Crystal record: Fe2Co2Ni5Au3 (Cm)

Fe2Co2Ni5Au3 was derived from FeCoNi4 (Amm2; itself made from Ni by substitution) by replacing 37.5% of the Ni by Au in an ordered pattern.

PBEsol: plane-wave DFT, gave the structure
HSE06: hybrid DFT, at the PBEsol geometry
MACE-MPA-0: machine-learned potential, relaxed for itself

Computing times, on virtual CPUs of a shared AMD EPYC server
Method | k-points | One run
PBEsol | 7×7×6 | 3.5 min on 2 CPUs
r2SCAN | 7×7×6 | 3.5 min on 2 CPUs
HSE06 | 7×7×6 | 5.3 min on 16 CPUs
MACE-MPA-0 | n/a | under 1 s on 1 CPU
One run is the wall time to compute the 12-atom cell from scratch, at fixed geometry with those k-points, plus any analysis of its bands, orbitals and charges, which differs between methods.

HSE06 tends to make a metal's bands too wide and its moments too large, so a GGA is often nearer to measurement. Bulk Fe2Co2Ni5Au3 was computed with parallel spins. At its relaxed geometry under PBEsol, the lower of two antiparallel starts ends about 30 meV per magnetic atom higher, and no other order was tried.

{"space_group": "Cm (No. 8)", "abc_angstrom": [7.241, 7.46, 5.748], "angles": [90, 108.3, 90], "sites": [["Fe", "4b", 0.4209, 0.2638, 0.6842], ["Co", "4b", 0.2436, 0.25, 0.9748], ["Ni", "2a", 0.1592, 0, 0.6739], ["Ni", "2a", 0.6762, 0, 0.6707], ["Au", "4b", 0.0853, 0.2436, 0.3394], ["Ni", "2a", 0.9976, 0, 0.9924], ["Au", "2a", 0.496, 0, 0.9856], ["Ni", "2a", 0.8342, 0, 0.3357], ["Ni", "2a", 0.337, 0, 0.3449]]}

At 0 K, MACE-MPA-0 finds no imaginary vibration in a supercell of 48 atoms. In PBEsol it is unstable against its elements.

Formation energy (eV/atom): PBEsol gives 0.074, MACE-MPA-0 gives 0.087
Spin moment per atom (μB): PBEsol gives 1.00, HSE06 gives 1.28
Volume per atom (Å³): PBEsol gives 12.28, MACE-MPA-0 gives 12.97
Bulk modulus (GPa): MACE-MPA-0 gives 167

It has no band gap in PBEsol, and the states at the Fermi level are mainly Ni d and Co d. It has none in HSE06 either.